Computed properties of TiNb2Ni3Cu3Al3 (Imm2)

TiNb2Ni3Cu3Al3 was modelled from TiNiCuAl (F-43m) by replacing 66.7% of the Ti by Nb in an ordered pattern.

Method
r2SCAN: meta-GGA DFT, gave the structure
HSE06: hybrid DFT, relaxed for itself
PBEsol: plane-wave DFT, relaxed for itself
MACE-MPA-0: machine-learned potential, relaxed for itself

Computing times, on virtual CPUs of a shared AMD EPYC server
Method | k-points | One run
r2SCAN | 8×8×8 | 3.6 min on 2 CPUs
PBEsol | 8×8×8 | 1.7 min on 2 CPUs
r2SCAN+rVV10 | 8×8×8 | 2.7 min on 1 CPU
HSE06 | 8×8×8 | 2.4 min on 16 CPUs
MACE-MPA-0 | n/a | under 1 s on 1 CPU
One run is the wall time to compute the 12-atom cell from scratch, at fixed geometry with those k-points, plus any analysis of its bands, orbitals and charges, which differs between methods.

The properties listed below are for a state with no moment on Ni. HSE06 tends to make a metal's bands too wide and its moments too large, so a GGA is often nearer to measurement. The density of states is a broadened average over interpolated bands, and can be 20% or more from the value at the Fermi level itself.

Properties
Property | r2SCAN | HSE06 | PBEsol | MACE-MPA-0
Formation energy (eV/atom) | −0.384 | −0.378 | −0.373 | −0.350
Volume per atom (Å³) | 13.30 | 13.33 | 13.15 | 13.59
Bulk modulus (GPa) | 177 | n/a | 178 | 166
Density of states within 0.4 eV of E_F (states/eV per atom) | 0.40 | 0.29 | 0.45 | n/a
Shear modulus (GPa) | 63 | n/a | 61 | 56
Debye temperature from elasticity (K) | 422 | n/a | 412 | 397

It has no band gap in r2SCAN, and the states at the Fermi level are mainly Nb d and Ni d. It has none in HSE06 either.

Stability
At 0 K, PBEsol finds no imaginary vibration at the zone centre. Its r2SCAN energy of mixing from TiNiCuAl and NbNiCuAl in the F-43m structure is −15 meV/atom.

Structure
Orthorhombic, Imm2 (No. 44), with a = 4.215 Å, b = 12.670 Å, c = 5.979 Å
Al 4d (0, 0.3324, 0.500), 2a (0, 0, 0.501)
Nb 4d (0, 0.3339, 0.001)
Ti 2a (0, 0, 0.998)
Ni 4d (0, 0.1647, 0.752), 2b (1/2, 0, 0.247)
Cu 2b (0, 1/2, 0.262), 4d (0, 0.1615, 0.243)